Relaxed structures: AsAl2BN4

In AsAl2BN4 at 6 GPa, every As atom was replaced by Sc, Y or In. Each began in the structure of AsAl2BN4, and the atoms and the lattice relaxed at 6 GPa within its symmetry.

AsAl2BN4 (Cm), at 6 GPa, relaxed in r2SCAN (VASP):
{"group": "Cm", "cell": {"a": 10.891, "b": 2.816, "c": 4.857, "beta": 95.12}, "sites": [["Al", "2a", 0.1803, 0, 0.2938], ["Al", "2a", 0.3237, 0.5, 0.7607], ["As", "2a", 0.0666, 0.5, 0.7754], ["B", "2a", 0.4236, 0, 0.2643], ["N", "2a", 0.0818, 0.5, 0.3942], ["N", "2a", 0.1839, 0, 0.901], ["N", "2a", 0.3352, 0, 0.5041], ["N", "2a", 0.4049, 0.5, 0.1066]]}

ScAl2BN4 (Cm), at 6 GPa, relaxed in r2SCAN (VASP):
{"group": "Cm", "cell": {"a": 10.666, "b": 2.887, "c": 4.641, "beta": 93.7}, "sites": [["Al", "2a", 0.1819, 0, 0.2979], ["Al", "2a", 0.2965, 0.5, 0.7701], ["B", "2a", 0.441, 0, 0.2717], ["N", "2a", 0.083, 0.5, 0.3781], ["N", "2a", 0.1876, 0, 0.8985], ["N", "2a", 0.3455, 0, 0.5021], ["N", "2a", 0.4252, 0.5, 0.0625], ["Sc", "2a", 0.0393, 0.5, 0.8191]]}

ScAl2BN4 (Cm), at 6 GPa, relaxed in PBEsol (GPAW):
{"group": "Cm", "cell": {"a": 10.653, "b": 2.883, "c": 4.627, "beta": 93.86}, "sites": [["Al", "2a", 0.1825, 0, 0.2983], ["Al", "2a", 0.2961, 0.5, 0.7698], ["B", "2a", 0.4415, 0, 0.2705], ["N", "2a", 0.0825, 0.5, 0.3792], ["N", "2a", 0.1858, 0, 0.8951], ["N", "2a", 0.3471, 0, 0.5034], ["N", "2a", 0.4259, 0.5, 0.0652], ["Sc", "2a", 0.0387, 0.5, 0.8185]]}

YAl2BN4 (Cm), at 6 GPa, relaxed in r2SCAN (VASP):
{"group": "Cm", "cell": {"a": 10.925, "b": 2.946, "c": 4.745, "beta": 94.14}, "sites": [["Al", "2a", 0.1837, 0, 0.2946], ["Al", "2a", 0.2961, 0.5, 0.7779], ["B", "2a", 0.4381, 0, 0.2737], ["N", "2a", 0.0841, 0.5, 0.3585], ["N", "2a", 0.1947, 0, 0.9016], ["N", "2a", 0.3454, 0, 0.5043], ["N", "2a", 0.4211, 0.5, 0.0744], ["Y", "2a", 0.0367, 0.5, 0.8151]]}

InAl2BN4 (Cm), at 6 GPa, relaxed in r2SCAN (VASP):
{"group": "Cm", "cell": {"a": 10.955, "b": 2.874, "c": 4.764, "beta": 90.6}, "sites": [["Al", "2a", 0.179, 0, 0.3015], ["Al", "2a", 0.3027, 0.5, 0.7692], ["B", "2a", 0.4367, 0, 0.2691], ["In", "2a", 0.0486, 0.5, 0.819], ["N", "2a", 0.0743, 0.5, 0.3806], ["N", "2a", 0.1983, 0, 0.9165], ["N", "2a", 0.3369, 0, 0.4869], ["N", "2a", 0.4235, 0.5, 0.0572]]}

InAl2BN4 (Cm), at 6 GPa, relaxed in PBEsol (GPAW):
{"group": "Cm", "cell": {"a": 10.97, "b": 2.867, "c": 4.764, "beta": 90.57}, "sites": [["Al", "2a", 0.179, 0, 0.303], ["Al", "2a", 0.3034, 0.5, 0.7679], ["B", "2a", 0.437, 0, 0.2671], ["In", "2a", 0.0489, 0.5, 0.8184], ["N", "2a", 0.0728, 0.5, 0.3818], ["N", "2a", 0.1977, 0, 0.9153], ["N", "2a", 0.3376, 0, 0.486], ["N", "2a", 0.4236, 0.5, 0.0604]]}
